Relaxed structures: LaMnSi2

Films of LaMnSi2 with (001) faces were cut to different thicknesses. Each has the bulk's composition, and bare surfaces. The in-plane lattice was held at the bulk's, and all atoms relaxed.

The (001) surface of LaMnSi2 (Cmcm), 4.0 Å film, spin-polarized, relaxed in PBEsol (Quantum ESPRESSO):
8
Lattice="9.0024 0.0012 0 -0.9381 4.0002 0 0 0 14.9958" pbc="T T F"
Si 0.04 2.12 6.433
La 6.411 3.613 6.476
Si 2.367 2.665 6.634
Mn 4.035 0.946 6.697
Mn 4.029 3.055 8.298
Si 5.698 1.336 8.362
La 1.654 0.388 8.52
Si 8.024 1.882 8.563

The (001) surface of LaMnSi2 (Cmcm), 6.0 Å film, spin-polarized, relaxed in PBEsol (Quantum ESPRESSO):
12
Lattice="9.0024 0.0012 0 -0.9381 4.0002 0 0 0 16.9916" pbc="T T F"
Si 0.094 2.132 6.39
La 6.352 3.6 6.487
Si 2.528 2.703 6.626
Mn 4.136 0.97 6.879
La 1.65 0.387 8.496
Si 5.736 1.345 8.496
Si 8.035 1.884 8.496
Mn 3.944 3.035 8.496
Mn 4.136 0.97 10.112
Si 2.528 2.703 10.366
La 6.352 3.6 10.504
Si 0.094 2.132 10.602

The (001) surface of LaMnSi2 (Cmcm), 8.0 Å film, spin-polarized, relaxed in PBEsol (Quantum ESPRESSO):
16
Lattice="9.0024 0.0012 0 -0.9381 4.0002 0 0 0 18.9874" pbc="T T F"
Si 0.042 2.12 6.378
La 6.225 3.57 6.517
Si 2.569 2.712 6.6
Mn 4.145 0.972 6.851
La 1.663 0.39 8.422
Si 7.953 1.865 8.454
Si 5.605 1.315 8.611
Mn 3.872 3.018 8.586
Mn 4.192 0.983 10.402
Si 2.459 2.687 10.376
Si 0.112 2.136 10.533
La 6.401 3.611 10.565
Mn 3.919 3.029 12.136
Si 5.496 1.289 12.387
La 1.839 0.431 12.47
Si 8.022 1.881 12.609
